Relaxed structures: GaAlInP2As

In GaAlInP2As, one P atom in 12 (next to 2 Al and 2 Ga) was replaced by O, Ge or Te. All runs used one cell of 36 atoms, in which the atoms and the lattice relaxed.

O substituting for P (next to 2 Al and 2 Ga) in GaAlInP2As (Cm), 1 in 12, relaxed in r2SCAN:
36
Lattice="-1.7829 3.9546 7.8949 -8.6519 5.9267 -0.0407 -8.6515 -5.9261 -0.0462" pbc="T T T"
P -13.301 1.966 0.727
P -13.245 -1.965 0.904
P -4.642 -0.007 0.867
In -11.77 0.039 1.2
In -3.121 1.949 1.206
In -11.818 3.933 1.18
As -7.731 5.881 2.139
As -7.712 -1.938 2.168
As -7.628 1.976 2.159
Ga -15.01 1.966 2.33
Ga -6.264 -0.017 2.6
Ga -6.283 3.971 2.638
As -11.196 0.076 3.717
As -2.449 1.968 3.687
As -11.207 3.89 3.699
In -9.578 -1.937 3.992
In -9.499 1.989 3.952
In -9.566 5.882 4.004
P -5.473 -0.119 4.905
P -5.477 4.074 4.955
Al -4.227 1.969 5.305
Al -12.995 0.341 5.372
Al -12.992 3.632 5.373
O -13.847 1.986 5.57
P -17.121 3.916 6.22
P -8.545 1.985 6.287
P -8.453 5.969 6.274
Ga -7.254 0.013 6.463
Ga -7.246 3.944 6.544
Ga -15.751 1.987 6.577
P -11.667 0.011 7.358
P -11.677 3.968 7.373
P -11.707 7.89 7.366
Al -10.377 -2.005 7.7
Al -10.345 5.955 7.733
Al -10.391 1.992 7.761

O substituting for P (next to 2 Al and 2 Ga) in GaAlInP2As (Cm), 1 in 12, relaxed in PBEsol:
36
Lattice="-1.783 3.9505 7.865 -8.6251 5.9208 -0.0345 -8.6249 -5.9205 -0.0396" pbc="T T T"
P -13.238 1.962 0.739
P -13.199 -1.965 0.912
P -4.62 -0.005 0.87
In -11.719 0.027 1.206
In -3.104 1.949 1.195
In -11.772 3.937 1.19
As -7.711 5.864 2.146
As -7.691 -1.926 2.175
As -7.604 1.973 2.16
Ga -14.996 1.964 2.263
Ga -6.233 -0.01 2.602
Ga -6.252 3.959 2.639
As -11.163 0.072 3.72
As -2.446 1.965 3.676
As -11.174 3.889 3.703
In -9.472 1.987 3.949
In -9.554 -1.939 4.001
In -9.542 5.878 4.013
P -5.452 -0.118 4.894
P -5.46 4.069 4.942
Al -4.227 1.969 5.295
Al -12.984 0.338 5.35
Al -12.979 3.629 5.354
O -13.85 1.984 5.526
P -17.065 3.912 6.219
P -8.518 1.983 6.274
P -8.426 5.964 6.265
Ga -7.235 0.014 6.443
Ga -7.228 3.94 6.525
Ga -15.697 1.984 6.554
P -11.638 0.011 7.323
P -11.648 3.965 7.342
P -11.674 7.882 7.35
Al -10.351 -1.999 7.673
Al -10.37 1.988 7.734
Al -10.319 5.947 7.71

Ge substituting for P (next to 2 Al and 2 Ga) in GaAlInP2As (Cm), 1 in 12, relaxed in r2SCAN:
36
Lattice="-1.8506 4.0139 7.8427 -8.8025 6.0184 -0.0016 -8.7893 -5.9993 -0.0108" pbc="T T T"
P -13.55 -1.988 0.937
P -4.728 0.007 0.917
P -13.534 2.012 0.876
In -12.037 0.011 1.192
In -3.238 2.021 1.197
In -12.038 4.014 1.196
As -7.775 -1.999 2.162
As -7.78 2.02 2.215
As -7.781 6.01 2.19
Ga -6.407 0.004 2.614
Ga -15.172 2.024 2.621
Ga -6.404 4.022 2.667
As -11.26 -0.017 3.663
As -2.481 2.006 3.674
As -11.269 4.041 3.665
In -9.633 -2.006 3.973
In -9.692 2.013 3.986
In -9.649 6.039 3.994
P -5.617 0.031 4.923
Ge -14.382 2.016 4.937
P -5.614 3.995 4.97
Al -13.054 -0.027 5.314
Al -4.297 2.008 5.295
Al -13.073 4.082 5.31
P -8.721 2.018 6.31
P -17.535 4.034 6.321
P -8.733 6.021 6.336
Ga -7.429 0.011 6.521
Ga -16.218 2.038 6.552
Ga -7.438 4.022 6.554
P -11.899 0.004 7.421
P -11.912 4.045 7.411
P -11.93 8.022 7.396
Al -10.619 2.029 7.739
Al -10.612 -1.994 7.761
Al -10.613 6.031 7.777

Ge substituting for P (next to 2 Al and 2 Ga) in GaAlInP2As (Cm), 1 in 12, relaxed in PBEsol:
36
Lattice="-1.8427 4.0039 7.8165 -8.7795 6.0036 -0.0051 -8.7652 -5.9828 -0.0147" pbc="T T T"
P -13.512 -1.981 0.929
P -4.711 0.008 0.912
P -13.493 2.008 0.865
In -12.002 0.011 1.181
In -3.228 2.017 1.189
In -12.003 4.005 1.185
As -7.748 -1.996 2.148
As -7.755 2.017 2.208
As -7.754 5.996 2.18
Ga -6.386 0.004 2.603
Ga -15.125 2.02 2.602
Ga -6.381 4.012 2.663
As -11.229 -0.019 3.646
As -11.238 4.033 3.649
As -2.472 2.002 3.66
In -9.601 -2.001 3.956
In -9.666 2.009 3.971
In -9.619 6.025 3.977
P -5.606 0.032 4.9
Ge -14.343 2.013 4.915
P -5.602 3.985 4.954
Al -13.023 -0.028 5.298
Al -4.291 2.002 5.278
Al -13.044 4.076 5.291
P -8.694 2.014 6.286
P -17.484 4.024 6.294
P -8.705 6.007 6.312
Ga -7.408 0.012 6.493
Ga -16.176 2.035 6.525
Ga -7.418 4.013 6.53
P -11.864 0.005 7.394
P -11.878 4.038 7.382
P -11.897 8.002 7.365
Al -10.585 -1.99 7.73
Al -10.593 2.027 7.706
Al -10.584 6.018 7.748

Te substituting for P (next to 2 Al and 2 Ga) in GaAlInP2As (Cm), 1 in 12, relaxed in r2SCAN:
36
Lattice="-1.8686 4.0492 7.9283 -8.7787 6.0747 0.0224 -8.7784 -6.0743 0.0232" pbc="T T T"
P -4.716 0.002 0.94
P -13.447 2.03 0.883
P -13.5 -2.032 1.043
In -3.228 2.013 1.231
In -11.996 4.071 1.242
In -12.009 -0.009 1.253
As -7.799 -1.992 2.202
As -7.794 6.036 2.227
As -7.778 2.032 2.265
Ga -15.261 2.025 2.371
Ga -6.387 0.012 2.642
Ga -6.393 4.038 2.718
As -11.217 -0.019 3.735
As -2.495 2.024 3.726
As -11.215 4.068 3.728
In -9.655 -2.061 4.054
In -9.664 2.025 4.083
In -9.658 6.11 4.071
P -5.626 0.036 4.985
Te -14.415 2.026 5.032
P -5.628 4.013 5.05
Al -12.933 -0.214 5.429
Al -4.301 2.019 5.373
Al -12.936 4.271 5.412
P -8.704 2.024 6.416
P -17.525 4.074 6.445
P -8.748 6.049 6.439
Ga -7.423 0.004 6.605
Ga -7.437 4.045 6.67
Ga -16.425 2.025 6.892
P -11.903 4.07 7.541
P -11.918 8.089 7.504
P -11.893 -0.011 7.552
Al -10.604 2.037 7.836
Al -10.626 -2.044 7.871
Al -10.613 6.081 7.903

Te substituting for P (next to 2 Al and 2 Ga) in GaAlInP2As (Cm), 1 in 12, relaxed in PBEsol:
36
Lattice="-1.8597 4.0405 7.8937 -8.7606 6.0618 0.0166 -8.7601 -6.0612 0.0175" pbc="T T T"
P -4.701 0.002 0.934
P -13.41 2.027 0.871
P -13.465 -2.028 1.029
In -11.983 -0.01 1.234
In -3.219 2.008 1.218
In -11.967 4.064 1.224
As -7.78 -1.985 2.193
As -7.773 6.019 2.217
As -7.756 2.028 2.253
Ga -15.227 2.021 2.355
Ga -6.371 0.013 2.628
Ga -6.374 4.029 2.705
As -11.189 -0.017 3.708
As -2.491 2.02 3.708
As -11.186 4.057 3.701
In -9.637 -2.057 4.033
In -9.64 6.097 4.047
In -9.64 2.021 4.063
P -5.619 0.037 4.958
Te -14.382 2.021 5
P -5.621 4.003 5.025
Al -12.907 -0.217 5.402
Al -4.298 2.014 5.352
Al -12.911 4.266 5.384
P -8.677 2.02 6.385
P -17.482 4.068 6.404
P -8.724 6.034 6.402
Ga -7.405 0.003 6.574
Ga -7.42 4.037 6.637
Ga -16.386 2.021 6.847
P -11.861 -0.009 7.517
P -11.871 4.06 7.505
P -11.887 8.072 7.462
Al -10.601 -2.04 7.83
Al -10.579 2.032 7.795
Al -10.589 6.069 7.862
